LaAu4In2 (I4/mmm)

LaAu4In2 was derived from CaAu4Ag2 (I4/mmm) by replacing Ag by In, then replacing Ca by La.

The geometry is from r2SCAN (VASP, 450 eV cutoff) under symmetry constraints. Values from PBEsol (VASP), the machine-learned potential PET-MAD-S 1.6 and N12 (VASP) follow a separate relaxation.

Computing times, on virtual CPUs of a shared Intel Xeon server
Method | k-points | One run
r2SCAN (VASP) | 8×8×8 | not given
r2SCAN (GPAW) | 8×8×8 | 2.1 min on 8 CPUs
PBEsol (VASP) | 8×8×8 | not given
N12 (VASP) | 8×8×8 | not given
HSE12s (VASP) | 6×6×6 | not given
HSE06 (VASP) | 6×6×6 | not given
PET-MAD-S 1.6 | n/a | under 1 s on 1 CPU
One run is the wall time to compute the 7-atom cell from scratch, at fixed geometry with those k-points, plus any analysis of its bands, orbitals and charges, which differs between methods. HSE06 (VASP) takes its exact exchange from every second k-point along each axis.

N12 is a nonseparable gradient functional of the Minnesota family, fitted to molecules and solids. The density of states is a broadened average over interpolated bands, and can be 20% or more from the value at the Fermi level itself.

data_LaAu4In2
_symmetry_space_group_name_H-M 'I4/mmm'
_symmetry_Int_Tables_number 139
_cell_length_a 7.192
_cell_length_b 7.192
_cell_length_c 5.734
_cell_angle_alpha 90
_cell_angle_beta 90
_cell_angle_gamma 90
loop_
_atom_site_label
_atom_site_fract_x
_atom_site_fract_y
_atom_site_fract_z
La1 0 0 0
In1 0 0.5 0.25
Au1 0.305 0.305 0

Property | r2SCAN | PBEsol | PET-MAD-S 1.6 | N12
Formation energy (eV/atom) | −0.579 | −0.524 | −0.531 | −0.477
Volume per atom (Å³) | 21.19 | 20.55 | 21.16 | 20.91
Bulk modulus (GPa) | n/a | n/a | 90 | n/a
Density of states at E_F (states/eV per atom) | 0.30 | 0.31 | n/a | 0.34

It has no band gap in r2SCAN. It has none in HSE12s or HSE06 either.

At 0 K, PET-MAD-S 1.6 finds a vibration that is very soft or unstable.